Relaxed structures: SiGe

Biaxial strain was applied to SiGe in the (11-20) plane. Positive strain is tensile. The atoms and the rest of the lattice relaxed, so that the only stress is the imposed one.

SiGe (P63mc), -1.5% biaxial strain in the (11-20) plane, relaxed in PBEsol (GPAW):
{"group": "Cmc2_1", "cell": {"a": 3.955, "b": 6.687, "c": 12.685}, "sites": [["Ge", "4a", 0, 0.0003, 0.0911], ["Ge", "4a", 0, 0.3361, 0.6581], ["Si", "4a", 0, 0, 0.9038], ["Si", "4a", 0, 0.3359, 0.847]]}

SiGe (P63mc), -3% biaxial strain in the (11-20) plane, relaxed in PBEsol (GPAW):
{"group": "Cmc2_1", "cell": {"a": 3.996, "b": 6.585, "c": 12.492}, "sites": [["Ge", "4a", 0, 0, 0.0915], ["Ge", "4a", 0, 0.3399, 0.6576], ["Si", "4a", 0, 0.0003, 0.9031], ["Si", "4a", 0, 0.3393, 0.8478]]}

SiGe (P63mc), -4.5% biaxial strain in the (11-20) plane, relaxed in PBEsol (GPAW):
{"group": "Cmc2_1", "cell": {"a": 4.057, "b": 6.483, "c": 12.298}, "sites": [["Ge", "4a", 0, 0.0005, 0.5918], ["Ge", "4a", 0, 0.3462, 0.6574], ["Si", "4a", 0, 0.0009, 0.9019], ["Si", "4a", 0, 0.345, 0.8489]]}

SiGe (P63mc), -4.5% biaxial strain in the (11-20) plane, other dimensions held, relaxed in PBEsol (GPAW):
{"group": "Cmc2_1", "cell": {"a": 3.92, "b": 6.483, "c": 12.298}, "sites": [["Ge", "4a", 0, 0.0001, 0.5914], ["Ge", "4a", 0, 0.3399, 0.6578], ["Si", "4a", 0, 0, 0.4028], ["Si", "4a", 0, 0.3391, 0.848]]}
